Relaxed structures: Hg2Zn2SeTe3

In Hg2Zn2SeTe3, one Te atom in 12 (next to 2 Hg and 2 Zn) was replaced by Cl or As. All runs used one cell of 32 atoms, in which the atoms and the lattice relaxed.

Hg2Zn2SeTe3 (P-4m2), relaxed in r2SCAN:
{"group": "P-4m2", "cell": {"a": 4.395, "c": 12.526}, "sites": [["Hg", "2g", 0, 0.5, 0.3597], ["Se", "1b", 0.5, 0.5, 0], ["Te", "1c", 0.5, 0.5, 0.5], ["Te", "2e", 0, 0, 0.2191], ["Zn", "2g", 0, 0.5, 0.8984]]}

Cl substituting for Te (next to 2 Hg and 2 Zn) in Hg2Zn2SeTe3 (P-4m2), 1 in 12, relaxed in r2SCAN:
32
Lattice="0 8.717 0 -8.8356 0 0 4.4178 4.3585 12.6923" pbc="T T T"
Zn -6.674 8.717 1.242
Zn -2.162 8.717 1.242
Zn -6.58 4.359 1.259
Zn -2.255 4.359 1.259
Cl 0 8.717 2.399
Te 0 4.359 2.671
Te -4.418 8.717 2.715
Te -4.418 4.359 2.761
Hg -4.418 2.157 4.527
Hg -4.418 6.56 4.527
Hg 0 2.531 4.8
Hg 0 6.186 4.8
Te -6.566 6.588 6.357
Te -2.27 6.588 6.357
Te -6.566 10.847 6.357
Te -2.27 10.847 6.357
Hg -2.239 4.359 8.111
Hg 2.239 4.359 8.111
Hg -2.174 8.717 8.234
Hg 2.174 8.717 8.234
Te -4.418 4.359 9.907
Te 0 4.359 9.859
Te -4.418 8.717 9.942
Te 0 8.717 10
Zn -4.418 6.531 11.412
Zn 0 6.484 11.428
Zn -4.418 10.903 11.412
Zn 0 10.95 11.428
Se -2.221 6.523 12.688
Se 2.221 6.523 12.688
Se -2.221 10.911 12.688
Se 2.221 10.911 12.688

Cl substituting for Te (next to 2 Hg and 2 Zn) in Hg2Zn2SeTe3 (P-4m2), 1 in 12, relaxed in PBEsol:
32
Lattice="0 8.653 0 -8.7831 0 0 4.3916 4.3265 12.5347" pbc="T T T"
Zn -6.539 4.327 1.243
Zn -2.244 4.327 1.243
Zn -6.653 8.653 1.242
Zn -2.13 8.653 1.242
Cl 0 8.653 2.41
Te 0 4.327 2.637
Te -4.392 4.327 2.734
Te -4.392 8.653 2.674
Hg -4.392 2.135 4.468
Hg -4.392 6.518 4.468
Hg 0 2.522 4.75
Hg 0 6.131 4.75
Te -6.524 6.543 6.276
Te -2.259 6.543 6.276
Te -6.524 10.763 6.276
Te -2.259 10.763 6.276
Hg -2.224 4.327 8.003
Hg 2.224 4.327 8.003
Hg -2.154 8.653 8.131
Hg 2.154 8.653 8.131
Te 0 4.327 9.721
Te -4.392 4.327 9.768
Te -4.392 8.653 9.801
Te 0 8.653 9.879
Zn 0 6.429 11.292
Zn -4.392 6.485 11.264
Zn -4.392 10.821 11.264
Zn 0 10.877 11.292
Se -2.211 6.475 12.528
Se 2.211 6.475 12.528
Se -2.211 10.831 12.528
Se 2.211 10.831 12.528

As substituting for Te (next to 2 Hg and 2 Zn) in Hg2Zn2SeTe3 (P-4m2), 1 in 12, relaxed in r2SCAN:
32
Lattice="0 8.7064 0 -8.6881 0 0 4.344 4.3532 12.5693" pbc="T T T"
Se -6.523 2.177 0.033
Se -2.165 2.177 0.033
Se -6.523 6.53 0.033
Se -2.165 6.53 0.033
Zn -6.548 4.353 1.306
Zn -2.14 4.353 1.306
Zn -6.61 8.706 1.376
Zn -2.078 8.706 1.376
As 0 8.706 2.631
Te -4.344 4.353 2.778
Te 0 4.353 2.844
Te -4.344 8.706 2.773
Hg 0 1.903 4.326
Hg 0 6.803 4.326
Hg -4.344 2.168 4.556
Hg -4.344 6.539 4.556
Te -2.105 2.183 6.253
Te 2.105 2.183 6.253
Te -2.105 6.523 6.253
Te 2.105 6.523 6.253
Hg -2.154 4.353 8.044
Hg 2.154 4.353 8.044
Hg -2.182 8.706 8.016
Hg 2.182 8.706 8.016
Te -4.344 4.353 9.804
Te 0 4.353 9.845
Te -4.344 8.706 9.805
Te 0 8.706 9.812
Zn -4.344 6.532 11.313
Zn 0 6.543 11.33
Zn -4.344 10.881 11.313
Zn 0 10.87 11.33

As substituting for Te (next to 2 Hg and 2 Zn) in Hg2Zn2SeTe3 (P-4m2), 1 in 12, relaxed in PBEsol:
32
Lattice="0 8.6418 0 -8.6275 0 0 4.3137 4.3209 12.4447" pbc="T T T"
Se -6.477 2.159 0.033
Se -2.151 2.159 0.033
Se -6.477 6.483 0.033
Se -2.151 6.483 0.033
Zn -6.502 4.321 1.293
Zn -2.125 4.321 1.293
Zn -6.564 8.642 1.364
Zn -2.064 8.642 1.364
As 0 8.642 2.619
Te -4.314 8.642 2.748
Te -4.314 4.321 2.755
Te 0 4.321 2.822
Hg 0 1.906 4.296
Hg 0 6.736 4.296
Hg -4.314 2.151 4.512
Hg -4.314 6.491 4.512
Te -2.091 2.167 6.19
Te 2.091 2.167 6.19
Te -2.091 6.475 6.19
Te 2.091 6.475 6.19
Hg -2.165 8.642 7.934
Hg 2.165 8.642 7.934
Hg -2.139 4.321 7.96
Hg 2.139 4.321 7.96
Te -4.314 4.321 9.699
Te 0 4.321 9.74
Te -4.314 8.642 9.701
Te 0 8.642 9.707
Zn -4.314 6.483 11.198
Zn 0 6.494 11.215
Zn -4.314 10.8 11.198
Zn 0 10.789 11.215
